Relaxed structures: Ge2SbAlS5

Sheets with different numbers of (0001) layers were taken from layered Ge2SbAlS5, stacked as in the bulk. Indices refer to the conventional cell of the ordered crystal (P3m1). Each sheet stands free in vacuum, and its atoms and in-plane lattice relaxed.

A sheet of Ge2SbAlS5 (P3m1), 1 layer, relaxed in rev-vdW-DF2 (Quantum ESPRESSO):
9
Lattice="3.7378 0 0 -1.8689 3.237 0 0 0 25.4289" pbc="T T F"
S 1.869 1.079 6.509
Al 0 0 7.543
S 0 2.158 9.159
Ge 1.869 1.079 10.765
S 0 0 12.332
Ge 0 2.158 13.939
S 1.869 1.079 15.491
Sb 0 0 17.407
S 0 2.158 18.921

A sheet of Ge2SbAlS5 (P3m1), 2 layers, relaxed in rev-vdW-DF2 (Quantum ESPRESSO):
18
Lattice="3.7382 0 0 -1.8691 3.2374 0 0 0 40.6794" pbc="T T F"
S 1.869 1.079 6.471
Al 0 0 7.504
S 0 2.158 9.118
Ge 1.869 1.079 10.726
S 0 0 12.29
Ge 0 2.158 13.899
S 1.869 1.079 15.446
Sb 0 0 17.368
S 0 2.158 18.881
S 1.869 1.079 21.801
Al 0 0 22.845
S 0 2.158 24.441
Ge 1.869 1.079 26.061
S 0 0 27.615
Ge 0 2.158 29.232
S 1.869 1.079 30.776
Sb 0 0 32.699
S 0 2.158 34.211
